Relaxed structures: Ti4GeSi7

A uniaxial stress strained Ti4GeSi7 along [010]. Positive strain is tensile. Indices refer to the conventional cell of the ordered crystal (C2). The atoms and the rest of the lattice relaxed, so that the only stress is the imposed one.

Ti4GeSi7 (C2), -1.2% uniaxial strain along [010], relaxed in PBEsol (VASP):
{"group": "C2", "cell": {"a": 4.794, "b": 8.128, "c": 8.539, "beta": 90.01}, "sites": [["Ge", "2b", 0, 0.1646, 0.5], ["Si", "2a", 0, 0.3361, 0], ["Si", "2a", 0, 0.6647, 0], ["Si", "2b", 0, 0.837, 0.5], ["Si", "4c", 0.244, 0.5849, 0.7535], ["Si", "4c", 0.25, 0.4132, 0.2495], ["Ti", "2a", 0, 0.9998, 0], ["Ti", "2b", 0, 0.5005, 0.5], ["Ti", "4c", 0.2489, 0.7505, 0.2485]]}

Ti4GeSi7 (C2), -2.4% uniaxial strain along [010], relaxed in PBEsol (VASP):
{"group": "C2", "cell": {"a": 4.799, "b": 8.029, "c": 8.544, "beta": 90.01}, "sites": [["Ge", "2b", 0, 0.1647, 0.5], ["Si", "2a", 0, 0.3361, 0], ["Si", "2a", 0, 0.6646, 0], ["Si", "2b", 0, 0.8369, 0.5], ["Si", "4c", 0.2441, 0.585, 0.7535], ["Si", "4c", 0.2499, 0.4132, 0.2494], ["Ti", "2a", 0, 0.9999, 0], ["Ti", "2b", 0, 0.5006, 0.5], ["Ti", "4c", 0.2488, 0.7504, 0.2485]]}

Ti4GeSi7 (C2), -3.6% uniaxial strain along [010], relaxed in PBEsol (VASP):
{"group": "C2", "cell": {"a": 4.805, "b": 7.931, "c": 8.55, "beta": 90.01}, "sites": [["Ge", "2b", 0, 0.1647, 0.5], ["Si", "2a", 0, 0.3362, 0], ["Si", "2a", 0, 0.6645, 0], ["Si", "2b", 0, 0.8368, 0.5], ["Si", "4c", 0.244, 0.5851, 0.7535], ["Si", "4c", 0.2499, 0.4131, 0.2494], ["Ti", "2a", 0, 0.9999, 0], ["Ti", "2b", 0, 0.5007, 0.5], ["Ti", "4c", 0.2488, 0.7504, 0.2485]]}

Ti4GeSi7 (C2), -3.6% uniaxial strain along [010], other dimensions held, relaxed in PBEsol (VASP):
{"group": "C2", "cell": {"a": 4.789, "b": 7.931, "c": 8.535, "beta": 90.01}, "sites": [["Ge", "2b", 0, 0.1647, 0.5], ["Si", "2a", 0, 0.3362, 0], ["Si", "2a", 0, 0.6646, 0], ["Si", "2b", 0, 0.8368, 0.5], ["Si", "4c", 0.2441, 0.5851, 0.7535], ["Si", "4c", 0.25, 0.4131, 0.2494], ["Ti", "2a", 0, 0, 0], ["Ti", "2b", 0, 0.5007, 0.5], ["Ti", "4c", 0.2488, 0.7503, 0.2485]]}
